Relaxed structures: Ga2Al2As3Bi

A uniaxial stress strained Ga2Al2As3Bi along [100]. Positive strain is tensile. Indices refer to the conventional cell of the ordered crystal (Pm). The atoms and the rest of the lattice relaxed, so that the only stress is the imposed one.

Ga2Al2As3Bi (Pm), -1% uniaxial strain along [100], relaxed in PBE (Quantum ESPRESSO):
{"group": "Pm", "cell": {"a": 7.171, "b": 4.196, "c": 7.259, "beta": 109.09}, "sites": [["Al", "1a", 0.4874, 0, 0.5174], ["Al", "1b", 0.4939, 0.5, 0.9792], ["As", "1a", 0.1249, 0, 0.3757], ["As", "1a", 0.6264, 0, 0.8772], ["As", "1b", 0.1263, 0.5, 0.8731], ["Bi", "1b", 0.6204, 0.5, 0.3714], ["Ga", "1a", 0.005, 0, 0.0002], ["Ga", "1b", 0.0157, 0.5, 0.5057]]}

Ga2Al2As3Bi (Pm), -0.5% uniaxial strain along [100], relaxed in PBE (Quantum ESPRESSO):
{"group": "Pm", "cell": {"a": 7.207, "b": 4.189, "c": 7.262, "beta": 109.28}, "sites": [["Al", "1a", 0.4872, 0, 0.517], ["Al", "1b", 0.4935, 0.5, 0.9791], ["As", "1a", 0.1253, 0, 0.3759], ["As", "1a", 0.6263, 0, 0.8771], ["As", "1b", 0.1265, 0.5, 0.8735], ["Bi", "1b", 0.6213, 0.5, 0.3716], ["Ga", "1a", 0.0044, 0, 0.0002], ["Ga", "1b", 0.0156, 0.5, 0.5057]]}

Ga2Al2As3Bi (Pm), +0.5% uniaxial strain along [100], relaxed in PBE (Quantum ESPRESSO):
{"group": "Pm", "cell": {"a": 7.267, "b": 4.176, "c": 7.279, "beta": 109.68}, "sites": [["Al", "1a", 0.5163, 0, 0.4862], ["Al", "1b", 0.9791, 0.5, 0.4932], ["As", "1a", 0.3759, 0, 0.1255], ["As", "1a", 0.8772, 0, 0.6264], ["As", "1b", 0.8739, 0.5, 0.1273], ["Bi", "1b", 0.3725, 0.5, 0.6224], ["Ga", "1a", 0.9996, 0, 0.0038], ["Ga", "1b", 0.5055, 0.5, 0.0152]]}

Ga2Al2As3Bi (Pm), +1% uniaxial strain along [100], relaxed in PBE (Quantum ESPRESSO):
{"group": "Pm", "cell": {"a": 7.27, "b": 4.17, "c": 7.316, "beta": 109.88}, "sites": [["Al", "1a", 0.516, 0, 0.4858], ["Al", "1b", 0.9791, 0.5, 0.493], ["As", "1a", 0.376, 0, 0.1257], ["As", "1a", 0.8772, 0, 0.6264], ["As", "1b", 0.8741, 0.5, 0.1277], ["Bi", "1b", 0.3729, 0.5, 0.6229], ["Ga", "1a", 0.9993, 0, 0.0035], ["Ga", "1b", 0.5054, 0.5, 0.015]]}

Ga2Al2As3Bi (Pm), +1% uniaxial strain along [100], other dimensions held, relaxed in PBE (Quantum ESPRESSO):
{"group": "Pm", "cell": {"a": 7.272, "b": 4.182, "c": 7.316, "beta": 109.65}, "sites": [["Al", "1a", 0.5159, 0, 0.4859], ["Al", "1b", 0.9792, 0.5, 0.493], ["As", "1a", 0.3761, 0, 0.1259], ["As", "1a", 0.877, 0, 0.6262], ["As", "1b", 0.8741, 0.5, 0.1276], ["Bi", "1b", 0.3729, 0.5, 0.623], ["Ga", "1a", 0.9993, 0, 0.0034], ["Ga", "1b", 0.5055, 0.5, 0.0151]]}
